Relaxed structures: CdHg3Se3Te

In CdHg3Se3Te, a fraction x of the Se atoms was replaced by S. Every composition used one cell of 8 atoms with 3 of these sites, and the atoms and the lattice relaxed.

CdHg3Se3Te (R3m), relaxed in vdW-DF3-opt1 (Quantum ESPRESSO):
{"group": "R3m", "cell": {"a": 8.839, "c": 10.86}, "sites": [["Cd", "3a", 0, 0, 0.0151], ["Hg", "9b", 0.0062, 0.5031, 0.9945], ["Se", "9b", 0.1669, 0.3339, 0.0817], ["Te", "3a", 0, 0, 0.7563]]}

CdHg3Se3Te (R3m), relaxed in WC (GPAW):
{"group": "R3m", "cell": {"a": 8.803, "c": 10.803}, "sites": [["Cd", "3a", 0, 0, 0.0133], ["Hg", "9b", 0.006, 0.503, 0.9954], ["Se", "9b", 0.0005, 0.5002, 0.7483], ["Te", "3a", 0, 0, 0.7554]]}

CdHg3Se3Te (R3m), relaxed in r2SCAN+SOC (our DFT code):
{"group": "R3m", "cell": {"a": 8.84, "c": 10.845}, "sites": [["Cd", "3a", 0, 0, 0.0147], ["Hg", "9b", 0.0058, 0.5029, 0.995], ["Se", "9b", 0.1673, 0.3347, 0.0819], ["Te", "3a", 0, 0, 0.7546]]}

CdHg3Se3Te (R3m), relaxed in HSE12+SOC (our DFT code):
{"group": "R3m", "cell": {"a": 8.818, "c": 10.802}, "sites": [["Cd", "3a", 0, 0, 0.013], ["Hg", "9b", 0.0061, 0.5031, 0.9958], ["Se", "9b", 0.1674, 0.3348, 0.0821], ["Te", "3a", 0, 0, 0.7532]]}

CdHg3Se2STe (Cm), relaxed in r2SCAN (our DFT code):
{"group": "Cm", "cell": {"a": 8.795, "b": 8.767, "c": 6.204, "beta": 90.11}, "sites": [["Cd", "2a", 0.0226, 0, 0.9943], ["Hg", "2a", 0.4863, 0, 0.0032], ["Hg", "4b", 0.2453, 0.2405, 0.5019], ["S", "2a", 0.25, 0, 0.2524], ["Se", "4b", 0.4977, 0.2506, 0.7515], ["Te", "2a", 0.2551, 0.5, 0.2433]]}

CdHg3Se2STe (Cm), relaxed in PBEsol (our DFT code):
{"group": "Cm", "cell": {"a": 8.719, "b": 8.695, "c": 6.145, "beta": 90.06}, "sites": [["Cd", "2a", 0.0216, 0, 0.9953], ["Hg", "2a", 0.4855, 0, 0.0026], ["Hg", "4b", 0.2463, 0.2399, 0.5017], ["S", "2a", 0.2499, 0, 0.2527], ["Se", "4b", 0.498, 0.2506, 0.7514], ["Te", "2a", 0.2544, 0.5, 0.2433]]}

CdHg3Se2STe (Cm), relaxed in vdW-DF3-opt1 (Quantum ESPRESSO):
{"group": "Cm", "cell": {"a": 8.781, "b": 8.745, "c": 6.185, "beta": 90.15}, "sites": [["Cd", "2a", 0.0237, 0, 0.9944], ["Hg", "2a", 0.4848, 0, 0.0029], ["Hg", "4b", 0.2451, 0.2407, 0.5025], ["S", "2a", 0.2501, 0, 0.2533], ["Se", "4b", 0.4977, 0.2508, 0.7517], ["Te", "2a", 0.256, 0.5, 0.241]]}

CdHg3Se2STe (Cm), relaxed in WC (GPAW):
{"group": "Cm", "cell": {"a": 8.734, "b": 8.707, "c": 6.162, "beta": 90.1}, "sites": [["Cd", "2a", 0.0215, 0, 0.9958], ["Hg", "2a", 0.486, 0, 0.0026], ["Hg", "4b", 0.2461, 0.2406, 0.5015], ["S", "2a", 0.2493, 0, 0.252], ["Se", "4b", 0.498, 0.2514, 0.7521], ["Te", "2a", 0.2551, 0.5, 0.2424]]}

CdHg3Se2STe (Cm), relaxed in r2SCAN+SOC (our DFT code):
{"group": "Cm", "cell": {"a": 8.767, "b": 8.741, "c": 6.19, "beta": 90.06}, "sites": [["Cd", "2a", 0.0225, 0, 0.9938], ["Hg", "2a", 0.4857, 0, 0.0038], ["Hg", "4b", 0.2458, 0.2405, 0.5018], ["S", "2a", 0.2502, 0, 0.2533], ["Se", "4b", 0.4978, 0.2498, 0.751], ["Te", "2a", 0.2544, 0.5, 0.2435]]}

CdHg3Se2STe (Cm), relaxed in HSE06 (VASP):
{"group": "Cm", "cell": {"a": 8.776, "b": 8.76, "c": 6.223, "beta": 90.09}, "sites": [["Cd", "2a", 0.0209, 0, 0.0039], ["Hg", "2a", 0.4874, 0, 0.9984], ["Hg", "4b", 0.2462, 0.241, 0.4986], ["S", "2a", 0.2503, 0, 0.7475], ["Se", "4b", 0.4978, 0.2506, 0.2487], ["Te", "2a", 0.2534, 0.5, 0.7555]]}

CdHg3Se2STe (Cm), relaxed in HSE12+SOC (our DFT code):
{"group": "Cm", "cell": {"a": 8.722, "b": 8.709, "c": 6.192, "beta": 90.09}, "sites": [["Cd", "2a", 0.0206, 0, 0.0043], ["Hg", "2a", 0.487, 0, 0.9982], ["Hg", "4b", 0.2468, 0.2404, 0.4985], ["S", "2a", 0.2505, 0, 0.7471], ["Se", "4b", 0.4978, 0.2499, 0.2493], ["Te", "2a", 0.2527, 0.5, 0.7548]]}

CdHg3SeS2Te (Cm), relaxed in PBEsol (our DFT code):
{"group": "Cm", "cell": {"a": 8.61, "b": 8.598, "c": 6.098, "beta": 90.21}, "sites": [["Cd", "2a", 0.0129, 0, 0.971], ["Hg", "2a", 0.4924, 0, 0.9888], ["Hg", "4b", 0.2467, 0.245, 0.5204], ["S", "4b", 0.4987, 0.2492, 0.7512], ["Se", "2a", 0.2476, 0, 0.2511], ["Te", "2a", 0.2563, 0.5, 0.2458]]}

CdHg3SeS2Te (Cm), relaxed in vdW-DF3-opt1 (Quantum ESPRESSO):
{"group": "Cm", "cell": {"a": 8.672, "b": 8.649, "c": 6.138, "beta": 90.37}, "sites": [["Cd", "2a", 0.0148, 0, 0.9691], ["Hg", "2a", 0.4927, 0, 0.991], ["Hg", "4b", 0.2447, 0.245, 0.5208], ["S", "4b", 0.4982, 0.2492, 0.7514], ["Se", "2a", 0.2479, 0, 0.2509], ["Te", "2a", 0.2589, 0.5, 0.2447]]}

CdHg3SeS2Te (Cm), relaxed in r2SCAN+SOC (our DFT code):
{"group": "Cm", "cell": {"a": 8.666, "b": 8.657, "c": 6.13, "beta": 90.25}, "sites": [["Cd", "2a", 0.0142, 0, 0.9704], ["Hg", "2a", 0.4929, 0, 0.9898], ["Hg", "4b", 0.2456, 0.2455, 0.52], ["S", "4b", 0.4984, 0.2488, 0.7509], ["Se", "2a", 0.2485, 0, 0.252], ["Te", "2a", 0.2564, 0.5, 0.246]]}

CdHg3SeS2Te (Cm), relaxed in HSE06 (VASP):
{"group": "Cm", "cell": {"a": 8.696, "b": 8.705, "c": 6.128, "beta": 90.12}, "sites": [["Cd", "2a", 0.4878, 0.5, 0.0284], ["Hg", "2a", 0.0067, 0.5, 0.0089], ["Hg", "4b", 0.2531, 0.2545, 0.4817], ["S", "4b", 0.0012, 0.2509, 0.2488], ["Se", "2a", 0.2524, 0.5, 0.7485], ["Te", "2a", 0.2444, 0, 0.7531]]}

CdHg3SeS2Te (Cm), relaxed in HSE12+SOC (our DFT code):
{"group": "Cm", "cell": {"a": 8.646, "b": 8.654, "c": 6.094, "beta": 90.08}, "sites": [["Cd", "2a", 0.4881, 0.5, 0.028], ["Hg", "2a", 0.007, 0.5, 0.0104], ["Hg", "4b", 0.2525, 0.2549, 0.4813], ["S", "4b", 0.0012, 0.2515, 0.2493], ["Se", "2a", 0.252, 0.5, 0.748], ["Te", "2a", 0.2456, 0, 0.7524]]}

CdHg3S3Te (R3m), relaxed in vdW-DF3-opt1 (Quantum ESPRESSO):
{"group": "R3m", "cell": {"a": 8.555, "c": 10.559}, "sites": [["Cd", "3a", 0, 0, 0.0225], ["Hg", "9b", 0.0125, 0.5063, 0.9913], ["S", "9b", 0.1668, 0.3337, 0.0817], ["Te", "3a", 0, 0, 0.7583]]}

CdHg3S3Te (R3m), relaxed in WC (GPAW):
{"group": "R3m", "cell": {"a": 8.522, "c": 10.498}, "sites": [["Cd", "3a", 0, 0, 0.0203], ["Hg", "9b", 0.0128, 0.5064, 0.9926], ["S", "9b", 0.0008, 0.5004, 0.7484], ["Te", "3a", 0, 0, 0.7569]]}

CdHg3S3Te (R3m), relaxed in r2SCAN+SOC (our DFT code):
{"group": "R3m", "cell": {"a": 8.56, "c": 10.535}, "sites": [["Cd", "3a", 0, 0, 0.0216], ["Hg", "9b", 0.0125, 0.5063, 0.9922], ["S", "9b", 0.1672, 0.3344, 0.0819], ["Te", "3a", 0, 0, 0.7561]]}

CdHg3S3Te (R3m), relaxed in HSE06 (VASP):
{"group": "R3m", "cell": {"a": 8.597, "c": 10.548}, "sites": [["Cd", "3a", 0, 0, 0.0189], ["Hg", "9b", 0.0126, 0.5063, 0.9937], ["S", "9b", 0.1668, 0.3335, 0.0819], ["Te", "3a", 0, 0, 0.7543]]}

CdHg3S3Te (R3m), relaxed in HSE12+SOC (our DFT code):
{"group": "R3m", "cell": {"a": 8.55, "c": 10.483}, "sites": [["Cd", "3a", 0, 0, 0.0191], ["Hg", "9b", 0.0133, 0.5067, 0.9937], ["S", "9b", 0.1672, 0.3343, 0.082], ["Te", "3a", 0, 0, 0.7537]]}
